Relaxed structures: ZrTa4C5

In ZrTa4C5, one Ta atom in 12 (site 2 of 2) was replaced by Ti or Mo. All runs used one cell of 30 atoms, in which the atoms and the lattice relaxed.

Ti substituting for Ta (site 2 of 2) in ZrTa4C5 (C2/m), 1 in 12, relaxed in r2SCAN:
30
Lattice="-5.2781 4.7675 0.0011 5.2781 4.7675 -0.0011 3.84 0 -6.79" pbc="T T T"
C 2.333 3.178 -6.089
C 7.612 4.765 -6.088
C 2.334 6.359 -6.087
Ta 6.232 3.178 -5.39
Ta 0.95 4.757 -5.391
Ta 6.228 6.367 -5.392
C -0.468 3.178 -4.698
C 4.8 4.765 -4.71
C -0.478 6.359 -4.709
Ta 3.338 3.178 -4.058
Ta -1.901 4.757 -4.073
Ta 3.377 6.367 -4.074
C 1.913 1.596 -3.391
C 1.913 4.761 -3.391
C 1.92 7.946 -3.395
Ti 0.48 3.178 -2.719
Ta 5.759 4.789 -2.719
Ta 0.481 6.335 -2.718
C 4.317 3.178 -2.083
C -0.958 4.763 -2.086
C 4.32 6.361 -2.087
Ta -2.377 3.178 -1.406
Ta 2.874 4.758 -1.389
Ta -2.404 6.366 -1.387
C 1.507 3.178 -0.706
C -3.771 4.768 -0.701
C 1.507 6.356 -0.702
Zr 0 1.595 -0.008
Zr 0 4.762 -0.008
Zr 0.002 7.946 -0.012

Ti substituting for Ta (site 2 of 2) in ZrTa4C5 (C2/m), 1 in 12, relaxed in PBEsol:
30
Lattice="-5.2474 4.7396 0.0009 5.2474 4.7396 -0.0009 3.8174 0 -6.7473" pbc="T T T"
C 2.323 3.16 -6.052
C 7.571 4.738 -6.051
C 2.323 6.321 -6.05
Ta 6.189 3.16 -5.366
Ta 0.94 4.731 -5.364
Ta 6.187 6.328 -5.365
C -0.466 3.16 -4.665
C 4.771 4.738 -4.682
C -0.476 6.321 -4.681
Ta 3.318 3.16 -4.04
Ta -1.898 4.732 -4.049
Ta 3.349 6.327 -4.049
C 1.9 1.589 -3.369
C 1.9 4.73 -3.369
C 1.908 7.899 -3.374
Ti 0.481 3.16 -2.699
Ta 5.729 4.757 -2.698
Ta 0.482 6.302 -2.697
C 4.293 3.16 -2.068
C -0.949 4.732 -2.073
C 4.298 6.327 -2.074
Ta -2.359 3.16 -1.386
Ta 2.865 4.731 -1.375
Ta -2.383 6.328 -1.374
C 1.493 3.16 -0.705
C -3.752 4.74 -0.695
C 1.495 6.32 -0.696
Zr 0 1.585 -0.009
Zr 0 4.735 -0.009
Zr 0.002 7.899 -0.007

Mo substituting for Ta (site 2 of 2) in ZrTa4C5 (C2/m), 1 in 12, relaxed in r2SCAN:
30
Lattice="-5.2823 4.7682 -0.0002 5.2823 4.7682 0.0002 3.8414 0 -6.7934" pbc="T T T"
C 2.336 3.179 -6.091
C 7.614 4.771 -6.087
C 2.332 6.354 -6.087
Ta 6.245 3.179 -5.369
Ta 0.95 4.746 -5.378
Ta 6.232 6.38 -5.378
C -0.488 3.179 -4.749
C 4.802 4.767 -4.71
C -0.48 6.359 -4.711
Ta 3.333 3.179 -4.05
Ta -1.866 4.733 -4.067
Ta 3.417 6.393 -4.067
C 1.934 1.577 -3.404
C 1.934 4.78 -3.404
C 1.917 7.947 -3.397
Mo 0.426 3.179 -2.736
Ta 5.765 4.809 -2.724
Ta 0.483 6.317 -2.724
C 4.326 3.179 -2.082
C -0.982 4.795 -2.068
C 4.3 6.331 -2.067
Ta -2.372 3.179 -1.421
Ta 2.863 4.756 -1.406
Ta -2.419 6.37 -1.406
C 1.53 3.179 -0.685
C -3.773 4.773 -0.702
C 1.509 6.352 -0.702
Zr -0.005 1.601 -0.007
Zr -0.005 4.757 -0.007
Zr 0.001 7.947 -0.024

Mo substituting for Ta (site 2 of 2) in ZrTa4C5 (C2/m), 1 in 12, relaxed in PBEsol:
30
Lattice="-5.25 4.7408 0.0013 5.25 4.7408 -0.0013 3.8199 0 -6.748" pbc="T T T"
C 2.325 3.161 -6.053
C 7.573 4.746 -6.051
C 2.323 6.316 -6.049
Ta 6.197 3.161 -5.354
Ta 0.941 4.726 -5.355
Ta 6.191 6.336 -5.356
C -0.483 3.161 -4.697
C 4.772 4.741 -4.681
C -0.478 6.321 -4.68
Ta 3.32 3.161 -4.037
Ta -1.877 4.719 -4.041
Ta 3.373 6.343 -4.042
C 1.917 1.575 -3.379
C 1.917 4.746 -3.379
C 1.907 7.901 -3.376
Mo 0.447 3.161 -2.706
Ta 5.734 4.766 -2.702
Ta 0.484 6.296 -2.701
C 4.301 3.161 -2.066
C -0.966 4.755 -2.058
C 4.284 6.307 -2.059
Ta -2.359 3.161 -1.392
Ta 2.86 4.73 -1.389
Ta -2.39 6.331 -1.388
C 1.512 3.161 -0.688
C -3.752 4.744 -0.693
C 1.498 6.318 -0.695
Zr -0.001 1.59 -0.009
Zr -0.001 4.731 -0.009
Zr 0.001 7.901 -0.012
